Relaxed structures: MnZnTe2

The crystal structure of MnZnTe2 was changed from Pnnm to R3m or P-4m2. The composition was held, and the atoms and the lattice relaxed within each structure's symmetry.

MnZnTe2 (Pnnm), spin-polarized, relaxed in LDA (VASP):
{"group": "Pnnm", "cell": {"a": 5.372, "b": 7.287, "c": 4.174}, "sites": [["Mn", "2a", 0, 0, 0], ["Te", "4g", 0.2251, 0.1671, 0.5], ["Zn", "2d", 0, 0.5, 0.5]]}

MnZnTe2 (R3m), spin-polarized, not the ground state, relaxed in LDA (VASP):
{"group": "R3m", "cell": {"a": 4.272, "c": 21.073}, "sites": [["Mn", "3a", 0, 0, 0.0006], ["Te", "3a", 0, 0, 0.1253], ["Te", "3a", 0, 0, 0.6241], ["Zn", "3a", 0, 0, 0.5]]}

MnZnTe2 (P-4m2), spin-polarized, not the ground state, relaxed in LDA (VASP):
{"group": "P-4m2", "cell": {"a": 4.272, "c": 6.111}, "sites": [["Mn", "1a", 0, 0, 0], ["Te", "2g", 0, 0.5, 0.2535], ["Zn", "1c", 0.5, 0.5, 0.5]]}
